Crystal record: SnGe3Si6 (I-4m2)

The starting structure is that of Si (Fd-3m), with 3/10 of the Si replaced by Ge and 1/10 of the Si replaced by Sn in one ordered arrangement.

The geometry is from r2SCAN (our DFT code, 500 eV cutoff) under symmetry constraints. Values from the hybrid HSE06 (our DFT code) and PBEsol (our DFT code) follow a separate relaxation.

Computing times, on virtual CPUs of a shared AMD EPYC server
Method | k-points | One run
r2SCAN (our DFT code) | 6×6×6 | 80 s on 1 CPU
r2SCAN (VASP) | 6×6×6 | not given
PBEsol (our DFT code) | 6×6×6 | 34 s on 1 CPU
LAK (VASP) | 6×6×6 | not given
MGGAC (VASP) | 6×6×6 | not given
PBE0 (our DFT code) | 4×4×4 | 86 s on 2 CPUs
HSE06 (our DFT code) | 4×4×4 | 74 s on 2 CPUs
One run is the wall time to compute the 10-atom cell from scratch, at fixed geometry with those k-points, plus any analysis of its bands, orbitals and charges, which differs between methods. Semilocal runs correct the energies, forces and stresses of PBE0 (our DFT code) and HSE06 (our DFT code) for a coarse k-mesh, and a single run's time leaves them out.

The HSE06 k-mesh is coarse, which can put its gap about 0.05 eV off.

Property | Method and value
Band gap (eV) | r2SCAN gives 0.48, HSE06 gives 0.87, PBEsol gives 0.19
Formation energy (eV/atom) | r2SCAN gives 0.066, HSE06 gives 0.064, PBEsol gives 0.063
Volume per atom (Å³) | r2SCAN gives 22.15, HSE06 gives 22.16, PBEsol gives 22.04
Bulk modulus (GPa) | PBEsol gives 79

In r2SCAN the gap is direct; the valence edge is mainly Si p and Ge p. PBE0 typically makes a semiconductor's gap 0.5 eV too wide. The hybrid PBE0 in our DFT code disagrees on the band gap, giving 1.52 eV.

At 0 K, r2SCAN finds no imaginary vibration at the zone centre. In r2SCAN it is unstable against its elements.

The crystal is tetragonal (I-4m2). Its primitive cell in extended XYZ format, in Å:
10
Lattice="-2.8065 0 -2.8065 2.8065 0 -2.8065 -2.8065 -14.0623 0" pbc="T T T"
Si -1.403 -1.601 -4.21
Si -2.806 -2.905 -2.806
Si 0 -5.658 -2.806
Si -2.806 -8.404 -2.806
Si -1.403 -12.461 -4.21
Si 0 -11.158 -2.806
Ge -1.403 -4.286 -1.403
Ge -1.403 -7.031 -4.21
Ge -1.403 -9.776 -1.403
Sn 0 0 -2.806